Orthorhombic TaMoIr2Co4 from first principles

The starting structure is that of TaMoCo6 (P-6m2), with 1/3 of the Co replaced by Ir in one ordered arrangement.

Method
r2SCAN: meta-GGA DFT (our DFT code), gave the structure
PBEsol: plane-wave DFT (our DFT code), relaxed for itself
SevenNet-0: machine-learned potential, relaxed for itself

Computing times, on virtual CPUs of a shared AMD EPYC server
Method | k-points | One run
r2SCAN (our DFT code) | 9×8×8 | 4.1 min on 2 CPUs
PBEsol (our DFT code) | 9×8×8 | 2.3 min on 2 CPUs
r2SCAN (our DFT code, second run) | 9×8×8 | 3.1 min on 1 CPU
mBEEF (VASP) | 9×8×8 | not given
HSE06 (our DFT code) | 7×7×7 | 2 min on 12 CPUs
SevenNet-0 | n/a | under 1 s on 1 CPU
PBEsol+DMFT (w2dynamics) | 10×8×8 | not given
One run is the wall time to compute the 8-atom cell from scratch, at fixed geometry with those k-points, plus any analysis of its bands, orbitals and charges, which differs between methods. DMFT's k-points and times are for primitive cells, which can have fewer atoms, and one run covers its bands and all the iterations of its loop.

r2SCAN tends to overstate a metal's moments. Bulk TaMoIr2Co4 was computed with parallel spins. At its relaxed geometry under PBEsol, one antiparallel start ends within 15 meV per magnetic atom, so the true order is left open. That test may not hold for r2SCAN, which finds much larger moments.

Structure
The crystal is orthorhombic (Amm2). Its primitive cell in JSON:
{"lattice_angstrom": [[4.2298, 0.0, 0.0], [0.0, 2.6635, 4.564], [0.0, -2.6635, 4.564]], "species": ["Co", "Co", "Co", "Co", "Mo", "Ta", "Ir", "Ir"], "fractional": [[0.0, 0.848, 0.3221], [0.0, 0.8378, 0.8378], [0.0, 0.3221, 0.848], [0.5, 0.1637, 0.1637], [0.0, 0.327, 0.327], [0.5, 0.6654, 0.6654], [0.5, 0.1632, 0.6728], [0.5, 0.6728, 0.1632]]}

Stability
At 0 K, PBEsol finds no imaginary vibration at the zone centre.

Properties
Formation energy (eV/atom): r2SCAN gives −0.195, PBEsol gives −0.288, SevenNet-0 gives −0.246
Spin moment per atom (μB): r2SCAN gives 0.39, PBEsol gives 0.05
Volume per atom (Å³): r2SCAN gives 12.85, PBEsol gives 12.52, SevenNet-0 gives 13.06
Bulk modulus (GPa): r2SCAN gives 261, PBEsol gives 305, SevenNet-0 gives 227

It has no band gap in r2SCAN. Dynamical mean-field theory (PBEsol+DMFT in w2dynamics; U = 7.3 eV and J = 0.88 eV on Co d; U = 3.2 eV and J = 0.53 eV on Mo d) describes the paramagnet at 600 K. Such results depend on U and J. The paramagnet is a Fermi liquid. It has a mass enhancement of 1.5 and no large unscreened d moment.